Relaxed structures: AlNbO4

Biaxial strain was applied to AlNbO4 in the (100) plane. Positive strain is tensile. The atoms and the rest of the lattice relaxed, so that the only stress is the imposed one.

AlNbO4 (P2/c), relaxed in LDA (VASP):
{"group": "P2/c", "cell": {"a": 4.548, "b": 5.395, "c": 4.851, "beta": 92.55}, "sites": [["Al", "2e", 0, 0.1581, 0.75], ["Nb", "2f", 0.5, 0.3069, 0.25], ["O", "4g", 0.2216, 0.1066, 0.4348], ["O", "4g", 0.2651, 0.3851, 0.9107]]}

AlNbO4 (P2/c), -2% biaxial strain in the (100) plane, relaxed in r2SCAN (our DFT code):
{"group": "P2/c", "cell": {"a": 4.626, "b": 5.341, "c": 4.769, "beta": 92.94}, "sites": [["Al", "2e", 0, 0.1633, 0.75], ["Nb", "2f", 0.5, 0.299, 0.25], ["O", "4g", 0.2228, 0.1051, 0.4368], ["O", "4g", 0.267, 0.3877, 0.9142]]}

AlNbO4 (P2/c), -2% biaxial strain in the (100) plane, relaxed in PBEsol (our DFT code):
{"group": "P2/c", "cell": {"a": 4.627, "b": 5.335, "c": 4.769, "beta": 92.97}, "sites": [["Al", "2e", 0, 0.1636, 0.75], ["Nb", "2f", 0.5, 0.2998, 0.25], ["O", "4g", 0.2232, 0.1054, 0.4365], ["O", "4g", 0.2677, 0.3891, 0.9142]]}

AlNbO4 (P2/c), -2% biaxial strain in the (100) plane, relaxed in LDA (VASP):
{"group": "P2/c", "cell": {"a": 4.633, "b": 5.286, "c": 4.755, "beta": 94.49}, "sites": [["Al", "2e", 0, 0.1667, 0.75], ["Nb", "2f", 0.5, 0.2887, 0.25], ["O", "4g", 0.2244, 0.0976, 0.4483], ["O", "4g", 0.2657, 0.3952, 0.9129]]}

AlNbO4 (P2/c), -1% biaxial strain in the (100) plane, relaxed in r2SCAN (our DFT code):
{"group": "P2/c", "cell": {"a": 4.584, "b": 5.395, "c": 4.818, "beta": 92.33}, "sites": [["Al", "2e", 0, 0.1601, 0.75], ["Nb", "2f", 0.5, 0.3054, 0.25], ["O", "4g", 0.2225, 0.1079, 0.4328], ["O", "4g", 0.2668, 0.3844, 0.9137]]}

AlNbO4 (P2/c), -1% biaxial strain in the (100) plane, relaxed in PBEsol (our DFT code):
{"group": "P2/c", "cell": {"a": 4.584, "b": 5.39, "c": 4.817, "beta": 92.29}, "sites": [["Al", "2e", 0, 0.16, 0.75], ["Nb", "2f", 0.5, 0.3068, 0.25], ["O", "4g", 0.2229, 0.1084, 0.4322], ["O", "4g", 0.2674, 0.3855, 0.9137]]}

AlNbO4 (P2/c), -1% biaxial strain in the (100) plane, relaxed in LDA (VASP):
{"group": "P2/c", "cell": {"a": 4.593, "b": 5.34, "c": 4.802, "beta": 93.39}, "sites": [["Al", "2e", 0, 0.1623, 0.75], ["Nb", "2f", 0.5, 0.2985, 0.25], ["O", "4g", 0.2224, 0.1027, 0.4404], ["O", "4g", 0.2656, 0.3898, 0.9114]]}

AlNbO4 (P2/c), +1% biaxial strain in the (100) plane, relaxed in r2SCAN (our DFT code):
{"group": "P2/c", "cell": {"a": 4.499, "b": 5.504, "c": 4.915, "beta": 91.55}, "sites": [["Al", "2e", 0, 0.1547, 0.75], ["Nb", "2f", 0.5, 0.315, 0.25], ["O", "4g", 0.2231, 0.1117, 0.4276], ["O", "4g", 0.2662, 0.3796, 0.9139]]}

AlNbO4 (P2/c), +1% biaxial strain in the (100) plane, relaxed in PBEsol (our DFT code):
{"group": "P2/c", "cell": {"a": 4.496, "b": 5.498, "c": 4.915, "beta": 91.47}, "sites": [["Al", "2e", 0, 0.1541, 0.75], ["Nb", "2f", 0.5, 0.3171, 0.25], ["O", "4g", 0.2235, 0.1125, 0.4269], ["O", "4g", 0.2666, 0.3803, 0.9138]]}

AlNbO4 (P2/c), +1% biaxial strain in the (100) plane, relaxed in LDA (VASP):
{"group": "P2/c", "cell": {"a": 4.503, "b": 5.448, "c": 4.898, "beta": 92.02}, "sites": [["Al", "2e", 0, 0.1547, 0.75], ["Nb", "2f", 0.5, 0.3131, 0.25], ["O", "4g", 0.2217, 0.1091, 0.4314], ["O", "4g", 0.2647, 0.3818, 0.9107]]}

AlNbO4 (P2/c), +2% biaxial strain in the (100) plane, relaxed in r2SCAN (our DFT code):
{"group": "P2/c", "cell": {"a": 4.456, "b": 5.559, "c": 4.964, "beta": 91.31}, "sites": [["Al", "2e", 0, 0.1525, 0.75], ["Nb", "2f", 0.5, 0.3187, 0.25], ["O", "4g", 0.2236, 0.1132, 0.4257], ["O", "4g", 0.2659, 0.3777, 0.9142]]}

AlNbO4 (P2/c), +2% biaxial strain in the (100) plane, relaxed in PBEsol (our DFT code):
{"group": "P2/c", "cell": {"a": 4.452, "b": 5.553, "c": 4.964, "beta": 91.21}, "sites": [["Al", "2e", 0, 0.1517, 0.75], ["Nb", "2f", 0.5, 0.321, 0.25], ["O", "4g", 0.2241, 0.114, 0.4251], ["O", "4g", 0.2663, 0.3784, 0.9142]]}

AlNbO4 (P2/c), +2% biaxial strain in the (100) plane, relaxed in LDA (VASP):
{"group": "P2/c", "cell": {"a": 4.458, "b": 5.502, "c": 4.947, "beta": 91.64}, "sites": [["Al", "2e", 0, 0.1518, 0.75], ["Nb", "2f", 0.5, 0.3181, 0.25], ["O", "4g", 0.2221, 0.111, 0.4288], ["O", "4g", 0.2643, 0.3792, 0.911]]}

AlNbO4 (P2/c), +2% biaxial strain in the (100) plane, other dimensions held, relaxed in r2SCAN (our DFT code):
{"group": "P2/c", "cell": {"a": 4.542, "b": 5.559, "c": 4.964, "beta": 91.92}, "sites": [["Al", "2e", 0, 0.1543, 0.75], ["Nb", "2f", 0.5, 0.315, 0.25], ["O", "4g", 0.2228, 0.1135, 0.4255], ["O", "4g", 0.2682, 0.3781, 0.9142]]}

AlNbO4 (P2/c), +2% biaxial strain in the (100) plane, other dimensions held, relaxed in PBEsol (our DFT code):
{"group": "P2/c", "cell": {"a": 4.541, "b": 5.553, "c": 4.963, "beta": 91.85}, "sites": [["Al", "2e", 0, 0.1536, 0.75], ["Nb", "2f", 0.5, 0.3172, 0.25], ["O", "4g", 0.2232, 0.1144, 0.4247], ["O", "4g", 0.2689, 0.3788, 0.914]]}

AlNbO4 (P2/c), +2% biaxial strain in the (100) plane, other dimensions held, relaxed in LDA (VASP):
{"group": "P2/c", "cell": {"a": 4.549, "b": 5.502, "c": 4.947, "beta": 92.61}, "sites": [["Al", "2e", 0, 0.154, 0.75], ["Nb", "2f", 0.5, 0.3132, 0.25], ["O", "4g", 0.2212, 0.1112, 0.4289], ["O", "4g", 0.2671, 0.3804, 0.9102]]}
